Relaxed structures: Sr2PdCu

Biaxial strain was applied to Sr2PdCu in the (11-20) plane. Positive strain is tensile. The atoms and the rest of the lattice relaxed, so that the only stress is the imposed one.

Sr2PdCu (R3m), relaxed in r2SCAN:
{"group": "R3m", "cell": {"a": 4.373, "c": 23.42}, "sites": [["Cu", "3a", 0, 0, 0.7519], ["Pd", "3a", 0, 0, 0.4181], ["Sr", "3a", 0, 0, 0.0013], ["Sr", "3a", 0, 0, 0.1687]]}

Sr2PdCu (R3m), relaxed in r2SCAN+SOC:
{"group": "R3m", "cell": {"a": 4.371, "c": 23.401}, "sites": [["Cu", "3a", 0, 0, 0.752], ["Pd", "3a", 0, 0, 0.4181], ["Sr", "3a", 0, 0, 0.0012], ["Sr", "3a", 0, 0, 0.1689]]}

Sr2PdCu (R3m), -1% biaxial strain in the (11-20) plane, relaxed in r2SCAN:
{"group": "Cm", "cell": {"a": 7.498, "b": 4.4, "c": 8.123, "beta": 107.92}, "sites": [["Cu", "2a", 0.2528, 0.5, 0.256], ["Pd", "2a", 0.417, 0, 0.2541], ["Sr", "2a", 0.0004, 0, 0.0021], ["Sr", "2a", 0.17, 0, 0.5082]]}

Sr2PdCu (R3m), -1% biaxial strain in the (11-20) plane, relaxed in PBEsol:
{"group": "Cm", "cell": {"a": 7.442, "b": 4.369, "c": 7.939, "beta": 108.21}, "sites": [["Cu", "2a", 0.2529, 0.5, 0.256], ["Pd", "2a", 0.4169, 0, 0.2541], ["Sr", "2a", 0, 0, 0.001], ["Sr", "2a", 0.1703, 0, 0.5093]]}

Sr2PdCu (R3m), -1% biaxial strain in the (11-20) plane, relaxed in r2SCAN+SOC:
{"group": "Cm", "cell": {"a": 7.496, "b": 4.399, "c": 8.116, "beta": 107.93}, "sites": [["Cu", "2a", 0.2528, 0.5, 0.256], ["Pd", "2a", 0.417, 0, 0.2541], ["Sr", "2a", 0.0003, 0, 0.0017], ["Sr", "2a", 0.1701, 0, 0.5086]]}

Sr2PdCu (R3m), -2% biaxial strain in the (11-20) plane, relaxed in r2SCAN:
{"group": "Cm", "cell": {"a": 7.422, "b": 4.428, "c": 8.041, "beta": 107.92}, "sites": [["Cu", "2a", 0.2537, 0.5, 0.2561], ["Pd", "2a", 0.4158, 0, 0.254], ["Sr", "2a", 0.1712, 0, 0.5102], ["Sr", "2a", 0.4994, 0.5, 0.0001]]}

Sr2PdCu (R3m), -2% biaxial strain in the (11-20) plane, relaxed in PBEsol:
{"group": "Cm", "cell": {"a": 7.367, "b": 4.398, "c": 7.859, "beta": 108.21}, "sites": [["Cu", "2a", 0.2538, 0.5, 0.2561], ["Pd", "2a", 0.4157, 0, 0.2539], ["Sr", "2a", 0.1716, 0, 0.5113], ["Sr", "2a", 0.499, 0.5, 0.999]]}

Sr2PdCu (R3m), -2% biaxial strain in the (11-20) plane, relaxed in r2SCAN+SOC:
{"group": "Cm", "cell": {"a": 7.42, "b": 4.428, "c": 8.034, "beta": 107.93}, "sites": [["Cu", "2a", 0.2537, 0.5, 0.2561], ["Pd", "2a", 0.4159, 0, 0.2539], ["Sr", "2a", 0.1713, 0, 0.5106], ["Sr", "2a", 0.4993, 0.5, 0.9997]]}

Sr2PdCu (R3m), -3% biaxial strain in the (11-20) plane, relaxed in r2SCAN:
{"group": "Cm", "cell": {"a": 7.346, "b": 4.458, "c": 7.959, "beta": 107.92}, "sites": [["Cu", "2a", 0.2546, 0.5, 0.2563], ["Pd", "2a", 0.4147, 0, 0.2537], ["Sr", "2a", 0.1725, 0, 0.5122], ["Sr", "2a", 0.4983, 0.5, 0.9981]]}

Sr2PdCu (R3m), -3% biaxial strain in the (11-20) plane, relaxed in PBEsol:
{"group": "Cm", "cell": {"a": 7.292, "b": 4.429, "c": 7.779, "beta": 108.21}, "sites": [["Cu", "2a", 0.2549, 0.5, 0.2563], ["Pd", "2a", 0.4146, 0, 0.2537], ["Sr", "2a", 0.1728, 0, 0.5134], ["Sr", "2a", 0.4979, 0.5, 0.9969]]}

Sr2PdCu (R3m), -3% biaxial strain in the (11-20) plane, relaxed in r2SCAN+SOC:
{"group": "Cm", "cell": {"a": 7.345, "b": 4.458, "c": 7.952, "beta": 107.93}, "sites": [["Cu", "2a", 0.2546, 0.5, 0.2563], ["Pd", "2a", 0.4148, 0, 0.2538], ["Sr", "2a", 0.1726, 0, 0.5125], ["Sr", "2a", 0.4981, 0.5, 0.9977]]}

Sr2PdCu (R3m), -3% biaxial strain in the (11-20) plane, relaxed in HSE06:
{"group": "Cm", "cell": {"a": 7.435, "b": 4.513, "c": 7.929, "beta": 108.21}, "sites": [["Cu", "2a", 0.2542, 0.5, 0.2561], ["Pd", "2a", 0.4144, 0, 0.2538], ["Sr", "2a", 0.1735, 0, 0.5137], ["Sr", "2a", 0.4981, 0.5, 0.9966]]}

Sr2PdCu (R3m), -3% biaxial strain in the (11-20) plane, other dimensions held, relaxed in r2SCAN:
{"group": "Cm", "cell": {"a": 7.346, "b": 4.372, "c": 7.959, "beta": 107.92}, "sites": [["Cu", "2a", 0.2537, 0.5, 0.2562], ["Pd", "2a", 0.4159, 0, 0.2538], ["Sr", "2a", 0.1725, 0, 0.5143], ["Sr", "2a", 0.4979, 0.5, 0.996]]}

Sr2PdCu (R3m), -3% biaxial strain in the (11-20) plane, other dimensions held, relaxed in PBEsol:
{"group": "Cm", "cell": {"a": 7.292, "b": 4.34, "c": 7.779, "beta": 108.21}, "sites": [["Cu", "2a", 0.2539, 0.5, 0.2563], ["Pd", "2a", 0.4158, 0, 0.2537], ["Sr", "2a", 0.173, 0, 0.5156], ["Sr", "2a", 0.4974, 0.5, 0.9947]]}

Sr2PdCu (R3m), -3% biaxial strain in the (11-20) plane, other dimensions held, relaxed in r2SCAN+SOC:
{"group": "Cm", "cell": {"a": 7.345, "b": 4.371, "c": 7.952, "beta": 107.93}, "sites": [["Cu", "2a", 0.2537, 0.5, 0.2562], ["Pd", "2a", 0.416, 0, 0.2538], ["Sr", "2a", 0.1726, 0, 0.5146], ["Sr", "2a", 0.4978, 0.5, 0.9956]]}
